Relaxed structures: Sr2CaMg3

The outermost plane of Ca on both faces of a (110) film of Sr2CaMg3 was replaced by Na, Y or Ba. The film has 18 atoms in its cell. They relaxed, at the in-plane lattice that an earlier step gave it.

A (110) film of Sr2CaMg3, about 9 Å thick (on the ordered crystal's own axes), relaxed in PBEsol:
18
Lattice="12.2059 0 0 0 5.7432 0 0 0 18.744" pbc="T T F"
Sr 3.984 2.872 6.429
Sr 8.222 2.872 6.429
Mg 1.799 0 6.613
Mg 10.407 0 6.613
Ca 0 2.872 6.6
Mg 6.103 0 6.718
Ca 0 0 9.372
Sr 3.953 0 9.372
Sr 8.253 0 9.372
Mg 1.889 2.872 9.372
Mg 6.103 2.872 9.372
Mg 10.317 2.872 9.372
Mg 6.103 0 12.026
Mg 1.799 0 12.131
Mg 10.407 0 12.131
Ca 0 2.872 12.144
Sr 3.984 2.872 12.315
Sr 8.222 2.872 12.315

A (110) film of Sr2CaMg3, about 9 Å thick (on the ordered crystal's own axes), relaxed in r2SCAN:
18
Lattice="12.2059 0 0 0 5.7432 0 0 0 18.744" pbc="T T F"
Sr 3.987 2.872 6.345
Sr 8.219 2.872 6.345
Ca 0 2.872 6.549
Mg 1.787 0 6.571
Mg 10.419 0 6.571
Mg 6.103 0 6.653
Ca 0 0 9.372
Sr 3.963 0 9.372
Sr 8.243 0 9.372
Mg 1.875 2.872 9.372
Mg 6.103 2.872 9.372
Mg 10.331 2.872 9.372
Mg 6.103 0 12.091
Mg 1.787 0 12.173
Mg 10.419 0 12.173
Ca 0 2.872 12.195
Sr 3.987 2.872 12.399
Sr 8.219 2.872 12.399

A (110) film of Sr2CaMg3, about 9 Å thick (on the ordered crystal's own axes), with Na for the outermost Ca, relaxed in PBEsol:
18
Lattice="12.2059 0 0 0 5.7432 0 0 0 18.8881" pbc="T T F"
Na 0 2.872 6.624
Sr 3.982 2.872 6.557
Sr 8.224 2.872 6.557
Mg 1.748 0 6.751
Mg 6.103 0 6.762
Mg 10.458 0 6.751
Ca 0 0 9.444
Sr 3.972 0 9.444
Sr 8.234 0 9.444
Mg 1.822 2.872 9.444
Mg 6.103 2.872 9.444
Mg 10.384 2.872 9.444
Mg 1.748 0 12.137
Mg 6.103 0 12.126
Mg 10.458 0 12.137
Na 0 2.872 12.264
Sr 3.982 2.872 12.332
Sr 8.224 2.872 12.332

A (110) film of Sr2CaMg3, about 9 Å thick (on the ordered crystal's own axes), with Na for the outermost Ca, relaxed in r2SCAN:
18
Lattice="12.2059 0 0 0 5.7432 0 0 0 18.8881" pbc="T T F"
Sr 3.97 2.872 6.475
Sr 8.236 2.872 6.475
Na 0 2.872 6.626
Mg 1.713 0 6.695
Mg 6.103 0 6.716
Mg 10.493 0 6.695
Ca 0 0 9.444
Sr 3.972 0 9.444
Sr 8.234 0 9.444
Mg 1.828 2.872 9.444
Mg 6.103 2.872 9.444
Mg 10.378 2.872 9.444
Mg 1.713 0 12.193
Mg 6.103 0 12.172
Mg 10.493 0 12.193
Na 0 2.872 12.262
Sr 3.97 2.872 12.413
Sr 8.236 2.872 12.413

A (110) film of Sr2CaMg3, about 9 Å thick (on the ordered crystal's own axes), with Y for the outermost Ca, relaxed in PBEsol:
18
Lattice="12.2059 0 0 0 5.7432 0 0 0 18.8881" pbc="T T F"
Sr 3.886 2.872 6.477
Sr 8.32 2.872 6.477
Mg 1.675 0 6.604
Mg 10.531 0 6.604
Y 0 2.872 6.85
Mg 6.103 0 6.873
Ca 0 0 9.444
Sr 3.866 0 9.444
Sr 8.34 0 9.444
Mg 1.882 2.872 9.444
Mg 6.103 2.872 9.444
Mg 10.324 2.872 9.444
Mg 6.103 0 12.015
Y 0 2.872 12.039
Mg 1.675 0 12.284
Mg 10.531 0 12.284
Sr 3.886 2.872 12.411
Sr 8.32 2.872 12.411

A (110) film of Sr2CaMg3, about 9 Å thick (on the ordered crystal's own axes), with Y for the outermost Ca, relaxed in r2SCAN:
18
Lattice="12.2059 0 0 0 5.7432 0 0 0 18.8881" pbc="T T F"
Sr 3.893 2.872 6.399
Sr 8.313 2.872 6.399
Mg 1.663 0 6.54
Mg 10.543 0 6.54
Mg 6.103 0 6.843
Y 0 2.872 6.778
Ca 0 0 9.444
Sr 3.848 0 9.444
Sr 8.358 0 9.444
Mg 1.863 2.872 9.444
Mg 6.103 2.872 9.444
Mg 10.343 2.872 9.444
Mg 6.103 0 12.045
Y 0 2.872 12.11
Mg 1.663 0 12.348
Mg 10.543 0 12.348
Sr 3.893 2.872 12.49
Sr 8.313 2.872 12.49

A (110) film of Sr2CaMg3, about 9 Å thick (on the ordered crystal's own axes), with Ba for the outermost Ca, relaxed in PBEsol:
18
Lattice="12.2059 0 0 0 5.7432 0 0 0 18.8881" pbc="T T F"
Ba 0 2.872 6.19
Sr 4.055 2.872 6.493
Sr 8.151 2.872 6.493
Mg 6.103 0 6.744
Mg 1.99 0 6.775
Mg 10.216 0 6.775
Ca 0 0 9.444
Sr 4.01 0 9.444
Sr 8.196 0 9.444
Mg 1.868 2.872 9.444
Mg 6.103 2.872 9.444
Mg 10.338 2.872 9.444
Mg 1.99 0 12.113
Mg 6.103 0 12.144
Mg 10.216 0 12.113
Sr 4.055 2.872 12.395
Sr 8.151 2.872 12.395
Ba 0 2.872 12.699

A (110) film of Sr2CaMg3, about 9 Å thick (on the ordered crystal's own axes), with Ba for the outermost Ca, relaxed in r2SCAN:
18
Lattice="12.2059 0 0 0 5.7432 0 0 0 18.8881" pbc="T T F"
Ba 0 2.872 5.975
Sr 4.045 2.872 6.433
Sr 8.161 2.872 6.433
Mg 1.95 0 6.739
Mg 6.103 0 6.705
Mg 10.256 0 6.739
Ca 0 0 9.444
Sr 4.001 0 9.444
Sr 8.205 0 9.444
Mg 1.816 2.872 9.444
Mg 6.103 2.872 9.444
Mg 10.39 2.872 9.444
Mg 1.95 0 12.149
Mg 10.256 0 12.149
Mg 6.103 0 12.183
Sr 4.045 2.872 12.456
Sr 8.161 2.872 12.456
Ba 0 2.872 12.913
